Relaxed structures: Al3N2As

One point defect at a time was put into Al3N2As: N vacancy (site 3 of 4); Al vacancy (site 6 of 6); Li interstitial. The perfect cell has 36 atoms. Its lattice was held, and the atoms relaxed.

Al3N2As (P3m1), relaxed in r2SCAN:
{"group": "P3m1", "cell": {"a": 3.371, "c": 16.827}, "sites": [["Al", "1b", "1/3", "2/3", 0.3233], ["Al", "1b", "1/3", "2/3", 0.6812], ["Al", "1b", "1/3", "2/3", 0.9625], ["Al", "1c", "2/3", "1/3", 0.1809], ["Al", "1c", "2/3", "1/3", 0.5395], ["Al", "1c", "2/3", "1/3", 0.822], ["As", "1b", "1/3", "2/3", 0.1084], ["As", "1b", "1/3", "2/3", 0.4683], ["N", "1b", "1/3", "2/3", 0.7935], ["N", "1c", "2/3", "1/3", 0.2936], ["N", "1c", "2/3", "1/3", 0.6524], ["N", "1c", "2/3", "1/3", 0.9344]]}

Al3N2As (P3m1), relaxed in PBEsol:
{"group": "P3m1", "cell": {"a": 3.353, "c": 16.964}, "sites": [["Al", "1b", "1/3", "2/3", 0.3221], ["Al", "1b", "1/3", "2/3", 0.6821], ["Al", "1b", "1/3", "2/3", 0.9606], ["Al", "1c", "2/3", "1/3", 0.1817], ["Al", "1c", "2/3", "1/3", 0.5421], ["Al", "1c", "2/3", "1/3", 0.8217], ["As", "1b", "1/3", "2/3", 0.1065], ["As", "1b", "1/3", "2/3", 0.4674], ["N", "1b", "1/3", "2/3", 0.7941], ["N", "1c", "2/3", "1/3", 0.2937], ["N", "1c", "2/3", "1/3", 0.6543], ["N", "1c", "2/3", "1/3", 0.9338]]}

A neutral N vacancy (site 3 of 4) in Al3N2As (P3m1), 36-atom cell, relaxed in r2SCAN:
{"group": "P31m", "cell": {"a": 5.84, "c": 16.827}, "sites": [["Al", "1a", 0, 0, 0.1642], ["Al", "1a", 0, 0, 0.4611], ["Al", "1a", 0, 0, 0.8194], ["Al", "2b", "1/3", "2/3", 0.1786], ["Al", "2b", "1/3", "2/3", 0.4596], ["Al", "2b", "1/3", "2/3", 0.8195], ["Al", "3c", 0, 0.6435, 0.0394], ["Al", "3c", 0, 0.6663, 0.6778], ["Al", "3c", 0, 0.6706, 0.3175], ["As", "3c", 0, 0.6655, 0.5324], ["As", "3c", 0, 0.6676, 0.8931], ["N", "1a", 0, 0, 0.3491], ["N", "1a", 0, 0, 0.7067], ["N", "2b", "1/3", "2/3", 0.0662], ["N", "2b", "1/3", "2/3", 0.3472], ["N", "2b", "1/3", "2/3", 0.7066], ["N", "3c", 0, 0.6661, 0.2057]]}

A neutral N vacancy (site 3 of 4) in Al3N2As (P3m1), 36-atom cell, relaxed in PBEsol:
{"group": "P31m", "cell": {"a": 5.808, "c": 16.964}, "sites": [["Al", "1a", 0, 0, 0.1821], ["Al", "1a", 0, 0, 0.5409], ["Al", "1a", 0, 0, 0.8339], ["Al", "2b", "1/3", "2/3", 0.1822], ["Al", "2b", "1/3", "2/3", 0.5425], ["Al", "2b", "1/3", "2/3", 0.8213], ["Al", "3c", 0, 0.65, 0.9583], ["Al", "3c", 0, 0.6663, 0.3217], ["Al", "3c", 0, 0.6704, 0.683], ["As", "3c", 0, 0.6654, 0.4669], ["As", "3c", 0, 0.6678, 0.1051], ["N", "1a", 0, 0, 0.2941], ["N", "1a", 0, 0, 0.652], ["N", "2b", "1/3", "2/3", 0.2944], ["N", "2b", "1/3", "2/3", 0.6542], ["N", "2b", "1/3", "2/3", 0.9331], ["N", "3c", 0, 0.6672, 0.7943]]}

A neutral Al vacancy (site 6 of 6) in Al3N2As (P3m1), 36-atom cell, relaxed in r2SCAN:
{"group": "P31m", "cell": {"a": 5.84, "c": 16.827}, "sites": [["Al", "1a", 0, 0, 0.3139], ["Al", "1a", 0, 0, 0.6751], ["Al", "2b", "1/3", "2/3", 0.0288], ["Al", "2b", "1/3", "2/3", 0.3136], ["Al", "2b", "1/3", "2/3", 0.6803], ["Al", "3c", 0, 0.2734, 0.8176], ["Al", "3c", 0, 0.3352, 0.1696], ["Al", "3c", 0, 0.3363, 0.4575], ["As", "1a", 0, 0, 0.0218], ["As", "1a", 0, 0, 0.5293], ["As", "2b", "1/3", "2/3", 0.5324], ["As", "2b", "1/3", "2/3", 0.8808], ["N", "1a", 0, 0, 0.2027], ["N", "2b", "1/3", "2/3", 0.2031], ["N", "3c", 0, 0.3318, 0.7041], ["N", "3c", 0, 0.3341, 0.346], ["N", "3c", 0, 0.3765, 0.0587]]}

A neutral Al vacancy (site 6 of 6) in Al3N2As (P3m1), 36-atom cell, relaxed in PBEsol:
{"group": "P31m", "cell": {"a": 5.808, "c": 16.964}, "sites": [["Al", "1a", 0, 0, 0.3243], ["Al", "1a", 0, 0, 0.687], ["Al", "2b", "1/3", "2/3", 0.317], ["Al", "2b", "1/3", "2/3", 0.6874], ["Al", "2b", "1/3", "2/3", 0.9712], ["Al", "3c", 0, 0.2706, 0.1814], ["Al", "3c", 0, 0.3345, 0.8309], ["Al", "3c", 0, 0.3377, 0.5441], ["As", "1a", 0, 0, 0.4704], ["As", "1a", 0, 0, 0.9792], ["As", "2b", "1/3", "2/3", 0.1181], ["As", "2b", "1/3", "2/3", 0.4662], ["N", "1a", 0, 0, 0.7981], ["N", "2b", "1/3", "2/3", 0.7978], ["N", "3c", 0, 0.3312, 0.2951], ["N", "3c", 0, 0.3339, 0.6553], ["N", "3c", 0, 0.3712, 0.9416]]}

A neutral Li interstitial in Al3N2As (P3m1), 36-atom cell, relaxed in r2SCAN:
37
Lattice="5.0572 -2.9198 0 0 -5.8395 0 0 0 -16.8267" pbc="T T T"
As 1.05 -0.703 -16.028
As 4.787 -6.682 -14.772
As 3.097 -3.789 -14.783
Al 1.451 -5.162 -13.787
Al 0.102 -1.662 -13.766
Al 2.877 -1.708 -13.672
N 1.523 -4.786 -11.846
N 4.866 -4.83 -11.836
N 3.245 -1.919 -11.795
Al 4.906 -6.763 -11.48
Al 3.211 -3.854 -11.473
Al 1.518 -0.917 -11.507
As 5.016 -6.833 -8.958
As 3.326 -3.907 -8.952
As 1.643 -0.985 -9.022
Al 1.649 -4.917 -7.724
Al 5.048 -4.873 -7.738
Al 3.305 -1.945 -7.728
N 1.676 -4.928 -5.852
N 0.013 -1.969 -5.867
N 3.331 -1.959 -5.855
Al 5.051 -6.845 -5.396
Al 3.374 -3.926 -5.402
Al 1.663 -1.012 -5.254
N 0.011 -3.95 -3.557
N 3.398 -3.923 -3.565
N 1.683 -1.027 -3.349
Al 1.704 -4.772 -2.984
Al 3.46 -2.041 -3.002
Al 4.916 -5.004 -2.927
N 1.88 -4.451 -1.163
N 3.595 -7.908 -1.136
N 4.508 -5.362 -1.131
Li 1.55 -2.46 -0.83
Al 2.827 -6.148 -0.733
Al 0.171 -4.39 -0.357
Al 3.712 -3.787 -0.402

A neutral Li interstitial in Al3N2As (P3m1), 36-atom cell, relaxed in PBEsol:
37
Lattice="5.0297 -2.9039 0 0 -5.8078 0 0 0 -16.9637" pbc="T T T"
As 1.044 -0.712 -16.144
As 4.729 -6.62 -14.911
As 3.042 -3.761 -14.925
Al 1.401 -5.125 -13.895
Al 0.063 -1.631 -13.858
Al 2.811 -1.677 -13.801
N 4.804 -4.785 -11.921
N 1.477 -4.746 -11.941
N 3.182 -1.887 -11.9
Al 4.838 -6.709 -11.594
Al 3.152 -3.812 -11.583
Al 1.473 -0.894 -11.593
As 4.998 -6.806 -9.054
As 1.646 -0.987 -9.104
As 3.317 -3.889 -9.046
Al 1.651 -4.893 -7.771
Al 5.027 -4.857 -7.787
Al 3.301 -1.942 -7.772
N 1.681 -4.908 -5.892
N 0.025 -1.968 -5.909
N 3.326 -1.957 -5.892
Al 0.007 -3.912 -5.431
Al 3.369 -3.913 -5.437
Al 1.667 -1.014 -5.293
N 0.029 -3.939 -3.584
N 3.399 -3.912 -3.591
N 1.686 -1.03 -3.378
Al 1.716 -4.768 -3.004
Al 3.453 -2.032 -3.02
Al 4.918 -4.982 -2.95
N 1.898 -4.435 -1.176
N 3.59 -7.871 -1.147
N 4.524 -5.348 -1.143
Li 1.57 -2.448 -0.85
Al 2.827 -6.12 -0.721
Al 0.194 -4.356 -0.365
Al 3.729 -3.775 -0.407
